Relaxed structures: Ta2Nb2CN

In Ta2Nb2CN, every Nb atom was replaced by Ti, V or Zr. Each began in the structure of Ta2Nb2CN, and the atoms and the lattice relaxed within its symmetry.

Ta2Nb2CN (P3m1), relaxed in SOGGA (VASP):
{"group": "P3m1", "cell": {"a": 3.098, "c": 9.697}, "sites": [["C", "1a", 0, 0, 0.5014], ["N", "1a", 0, 0, 0.9983], ["Nb", "1b", "1/3", "2/3", 0.1221], ["Nb", "1c", "2/3", "1/3", 0.3739], ["Ta", "1b", "1/3", "2/3", 0.6281], ["Ta", "1c", "2/3", "1/3", 0.8762]]}

Ta2Nb2CN (P3m1), relaxed in WC (Quantum ESPRESSO):
{"group": "P3m1", "cell": {"a": 3.11, "c": 9.729}, "sites": [["C", "1a", 0, 0, 0.5018], ["N", "1a", 0, 0, 0.9978], ["Nb", "1b", "1/3", "2/3", 0.1226], ["Nb", "1c", "2/3", "1/3", 0.3738], ["Ta", "1b", "1/3", "2/3", 0.6285], ["Ta", "1c", "2/3", "1/3", 0.8755]]}

Ta2Nb2CN (P3m1), relaxed in r2SCAN+SOC (our DFT code):
{"group": "P3m1", "cell": {"a": 3.116, "c": 9.792}, "sites": [["C", "1a", 0, 0, 0.5027], ["N", "1a", 0, 0, 0.9967], ["Nb", "1b", "1/3", "2/3", 0.1236], ["Nb", "1c", "2/3", "1/3", 0.3738], ["Ta", "1b", "1/3", "2/3", 0.629], ["Ta", "1c", "2/3", "1/3", 0.8743]]}

Ta2Nb2CN (P3m1), relaxed in HSE06 (our DFT code):
{"group": "P3m1", "cell": {"a": 3.104, "c": 9.766}, "sites": [["C", "1a", 0, 0, 0.5014], ["N", "1a", 0, 0, 0.998], ["Nb", "1b", "1/3", "2/3", 0.1231], ["Nb", "1c", "2/3", "1/3", 0.3738], ["Ta", "1b", "1/3", "2/3", 0.6281], ["Ta", "1c", "2/3", "1/3", 0.8756]]}

Ta2Ti2CN (P3m1), relaxed in PBEsol (our DFT code):
{"group": "P3m1", "cell": {"a": 3.042, "c": 9.678}, "sites": [["C", "1a", 0, 0, 0.4952], ["N", "1a", 0, 0, 0.006], ["Ta", "1b", "1/3", "2/3", 0.6252], ["Ta", "1c", "2/3", "1/3", 0.877], ["Ti", "1b", "1/3", "2/3", 0.1232], ["Ti", "1c", "2/3", "1/3", 0.3735]]}

Ta2Ti2CN (P3m1), relaxed in SOGGA (VASP):
{"group": "P3m1", "cell": {"a": 3.037, "c": 9.669}, "sites": [["C", "1a", 0, 0, 0.495], ["N", "1a", 0, 0, 0.0061], ["Ta", "1b", "1/3", "2/3", 0.6252], ["Ta", "1c", "2/3", "1/3", 0.877], ["Ti", "1b", "1/3", "2/3", 0.1233], ["Ti", "1c", "2/3", "1/3", 0.3734]]}

Ta2Ti2CN (P3m1), relaxed in WC (Quantum ESPRESSO):
{"group": "P3m1", "cell": {"a": 3.047, "c": 9.691}, "sites": [["C", "1a", 0, 0, 0.4949], ["N", "1a", 0, 0, 0.0063], ["Ta", "1b", "1/3", "2/3", 0.6253], ["Ta", "1c", "2/3", "1/3", 0.8768], ["Ti", "1b", "1/3", "2/3", 0.1234], ["Ti", "1c", "2/3", "1/3", 0.3734]]}

Ta2Ti2CN (P3m1), relaxed in r2SCAN+SOC (our DFT code):
{"group": "P3m1", "cell": {"a": 3.058, "c": 9.739}, "sites": [["C", "1a", 0, 0, 0.4962], ["N", "1a", 0, 0, 0.005], ["Ta", "1b", "1/3", "2/3", 0.6255], ["Ta", "1c", "2/3", "1/3", 0.8756], ["Ti", "1b", "1/3", "2/3", 0.1239], ["Ti", "1c", "2/3", "1/3", 0.3737]]}

Ta2Ti2CN (P3m1), relaxed in HSE06 (our DFT code):
{"group": "P3m1", "cell": {"a": 3.049, "c": 9.717}, "sites": [["C", "1a", 0, 0, 0.4949], ["N", "1a", 0, 0, 0.0064], ["Ta", "1b", "1/3", "2/3", 0.6247], ["Ta", "1c", "2/3", "1/3", 0.8764], ["Ti", "1b", "1/3", "2/3", 0.1236], ["Ti", "1c", "2/3", "1/3", 0.374]]}

Ta2V2CN (P3m1), relaxed in PBEsol (our DFT code):
{"group": "P3m1", "cell": {"a": 2.995, "c": 9.275}, "sites": [["C", "1a", 0, 0, 0.4805], ["N", "1a", 0, 0, 0.0197], ["Ta", "1b", "1/3", "2/3", 0.6199], ["Ta", "1c", "2/3", "1/3", 0.8836], ["V", "1b", "1/3", "2/3", 0.1304], ["V", "1c", "2/3", "1/3", 0.3659]]}

Ta2V2CN (P3m1), relaxed in SOGGA (VASP):
{"group": "P3m1", "cell": {"a": 2.99, "c": 9.267}, "sites": [["C", "1a", 0, 0, 0.4804], ["N", "1a", 0, 0, 0.0197], ["Ta", "1b", "1/3", "2/3", 0.62], ["Ta", "1c", "2/3", "1/3", 0.8836], ["V", "1b", "1/3", "2/3", 0.1304], ["V", "1c", "2/3", "1/3", 0.3659]]}

Ta2V2CN (P3m1), relaxed in WC (Quantum ESPRESSO):
{"group": "P3m1", "cell": {"a": 3.0, "c": 9.288}, "sites": [["C", "1a", 0, 0, 0.4802], ["N", "1a", 0, 0, 0.0199], ["Ta", "1b", "1/3", "2/3", 0.6201], ["Ta", "1c", "2/3", "1/3", 0.8834], ["V", "1b", "1/3", "2/3", 0.1307], ["V", "1c", "2/3", "1/3", 0.3657]]}

Ta2V2CN (P3m1), relaxed in r2SCAN+SOC (our DFT code):
{"group": "P3m1", "cell": {"a": 3.005, "c": 9.336}, "sites": [["C", "1a", 0, 0, 0.4809], ["N", "1a", 0, 0, 0.019], ["Ta", "1b", "1/3", "2/3", 0.6205], ["Ta", "1c", "2/3", "1/3", 0.8824], ["V", "1b", "1/3", "2/3", 0.1315], ["V", "1c", "2/3", "1/3", 0.3658]]}

Ta2V2CN (P3m1), relaxed in HSE06 (our DFT code):
{"group": "P3m1", "cell": {"a": 2.994, "c": 9.285}, "sites": [["C", "1a", 0, 0, 0.4785], ["N", "1a", 0, 0, 0.0212], ["Ta", "1b", "1/3", "2/3", 0.6194], ["Ta", "1c", "2/3", "1/3", 0.8844], ["V", "1b", "1/3", "2/3", 0.1312], ["V", "1c", "2/3", "1/3", 0.3653]]}

Ta2Zr2CN (P3m1), relaxed in PBEsol (our DFT code):
{"group": "P3m1", "cell": {"a": 3.158, "c": 10.2}, "sites": [["C", "1a", 0, 0, 0.5168], ["N", "1a", 0, 0, 0.9842], ["Ta", "1b", "1/3", "2/3", 0.6333], ["Ta", "1c", "2/3", "1/3", 0.8697], ["Zr", "1b", "1/3", "2/3", 0.1143], ["Zr", "1c", "2/3", "1/3", 0.3818]]}

Ta2Zr2CN (P3m1), relaxed in SOGGA (VASP):
{"group": "P3m1", "cell": {"a": 3.152, "c": 10.19}, "sites": [["C", "1a", 0, 0, 0.5165], ["N", "1a", 0, 0, 0.9845], ["Ta", "1b", "1/3", "2/3", 0.6333], ["Ta", "1c", "2/3", "1/3", 0.8698], ["Zr", "1b", "1/3", "2/3", 0.1142], ["Zr", "1c", "2/3", "1/3", 0.3818]]}

Ta2Zr2CN (P3m1), relaxed in WC (Quantum ESPRESSO):
{"group": "P3m1", "cell": {"a": 3.165, "c": 10.211}, "sites": [["C", "1a", 0, 0, 0.5167], ["N", "1a", 0, 0, 0.9844], ["Ta", "1b", "1/3", "2/3", 0.6334], ["Ta", "1c", "2/3", "1/3", 0.8694], ["Zr", "1b", "1/3", "2/3", 0.1145], ["Zr", "1c", "2/3", "1/3", 0.3817]]}

Ta2Zr2CN (P3m1), relaxed in r2SCAN+SOC (our DFT code):
{"group": "P3m1", "cell": {"a": 3.18, "c": 10.263}, "sites": [["C", "1a", 0, 0, 0.5181], ["N", "1a", 0, 0, 0.9829], ["Ta", "1b", "1/3", "2/3", 0.6336], ["Ta", "1c", "2/3", "1/3", 0.8684], ["Zr", "1b", "1/3", "2/3", 0.1155], ["Zr", "1c", "2/3", "1/3", 0.3816]]}

Ta2Zr2CN (P3m1), relaxed in HSE06 (our DFT code):
{"group": "P3m1", "cell": {"a": 3.171, "c": 10.237}, "sites": [["C", "1a", 0, 0, 0.5172], ["N", "1a", 0, 0, 0.9837], ["Ta", "1b", "1/3", "2/3", 0.6329], ["Ta", "1c", "2/3", "1/3", 0.8692], ["Zr", "1b", "1/3", "2/3", 0.1151], ["Zr", "1c", "2/3", "1/3", 0.3819]]}

Ta2V2CN (P3m1), held on the lattice of Ta2Nb2CN, relaxed in r2SCAN (our DFT code):
{"group": "P3m1", "cell": {"a": 3.116, "c": 9.793}, "sites": [["C", "1a", 0, 0, 0.4856], ["N", "1a", 0, 0, 0.0144], ["Ta", "1b", "1/3", "2/3", 0.6189], ["Ta", "1c", "2/3", "1/3", 0.8842], ["V", "1b", "1/3", "2/3", 0.1225], ["V", "1c", "2/3", "1/3", 0.3743]]}

Ta2V2CN (P3m1), held on the lattice of Ta2Nb2CN, relaxed in PBEsol (our DFT code):
{"group": "P3m1", "cell": {"a": 3.105, "c": 9.711}, "sites": [["C", "1a", 0, 0, 0.4855], ["N", "1a", 0, 0, 0.0148], ["Ta", "1b", "1/3", "2/3", 0.6183], ["Ta", "1c", "2/3", "1/3", 0.8854], ["V", "1b", "1/3", "2/3", 0.1212], ["V", "1c", "2/3", "1/3", 0.3747]]}

Ta2V2CN (P3m1), held on the lattice of Ta2Nb2CN, relaxed in SOGGA (VASP):
{"group": "P3m1", "cell": {"a": 3.098, "c": 9.696}, "sites": [["C", "1a", 0, 0, 0.4853], ["N", "1a", 0, 0, 0.015], ["Ta", "1b", "1/3", "2/3", 0.6183], ["Ta", "1c", "2/3", "1/3", 0.8854], ["V", "1b", "1/3", "2/3", 0.1215], ["V", "1c", "2/3", "1/3", 0.3744]]}

Ta2V2CN (P3m1), held on the lattice of Ta2Nb2CN, relaxed in WC (Quantum ESPRESSO):
{"group": "P3m1", "cell": {"a": 3.11, "c": 9.729}, "sites": [["C", "1a", 0, 0, 0.4852], ["N", "1a", 0, 0, 0.0151], ["Ta", "1b", "1/3", "2/3", 0.6185], ["Ta", "1c", "2/3", "1/3", 0.8851], ["V", "1b", "1/3", "2/3", 0.1216], ["V", "1c", "2/3", "1/3", 0.3745]]}

Ta2V2CN (P3m1), held on the lattice of Ta2Nb2CN, relaxed in r2SCAN+SOC (our DFT code):
{"group": "P3m1", "cell": {"a": 3.116, "c": 9.792}, "sites": [["C", "1a", 0, 0, 0.4857], ["N", "1a", 0, 0, 0.0143], ["Ta", "1b", "1/3", "2/3", 0.619], ["Ta", "1c", "2/3", "1/3", 0.8841], ["V", "1b", "1/3", "2/3", 0.1226], ["V", "1c", "2/3", "1/3", 0.3744]]}

Ta2V2CN (P3m1), held on the lattice of Ta2Nb2CN, relaxed in HSE06 (our DFT code):
{"group": "P3m1", "cell": {"a": 3.104, "c": 9.765}, "sites": [["C", "1a", 0, 0, 0.4828], ["N", "1a", 0, 0, 0.0167], ["Ta", "1b", "1/3", "2/3", 0.6176], ["Ta", "1c", "2/3", "1/3", 0.8868], ["V", "1b", "1/3", "2/3", 0.1226], ["V", "1c", "2/3", "1/3", 0.3734]]}
